Relaxed structures: RuFeBr6

Sheets with different numbers of (0001) layers were taken from layered RuFeBr6, stacked as in the bulk. Each sheet stands free in vacuum, and its atoms and in-plane lattice relaxed.

A sheet of RuFeBr6 (R3), 1 layer, spin-polarized, relaxed in rev-vdW-DF2 (VASP) (doubtful):
8
Lattice="6.3699 0 0 -3.185 5.5165 0 0 0 15.8608" pbc="T T F"
Br 4.132 0.031 6.491
Br 1.146 1.923 6.491
Br 4.278 3.563 6.491
Ru 3.185 1.839 7.93
Fe 0 3.678 7.93
Br 2.239 0.031 9.369
Br 5.224 1.923 9.369
Br 2.092 3.562 9.369

A sheet of RuFeBr6 (R3), 2 layers, spin-polarized, relaxed in rev-vdW-DF2 (VASP):
16
Lattice="6.3508 0 0 -3.1754 5.5 0 0 0 21.7652" pbc="T T F"
Br 4.123 0.039 6.484
Br 1.147 1.91 6.484
Br 4.256 3.551 6.484
Fe 0 3.667 7.901
Ru 3.175 1.833 7.952
Br 2.211 0.026 9.367
Br 5.223 1.902 9.367
Br 2.092 3.572 9.367
Br 4.307 0.063 12.397
Br 1.077 1.739 12.397
Br 4.143 3.698 12.397
Ru 0 0 13.812
Fe 3.175 1.833 13.867
Br 2.029 0.076 15.282
Br 5.27 1.719 15.282
Br 2.227 3.705 15.282
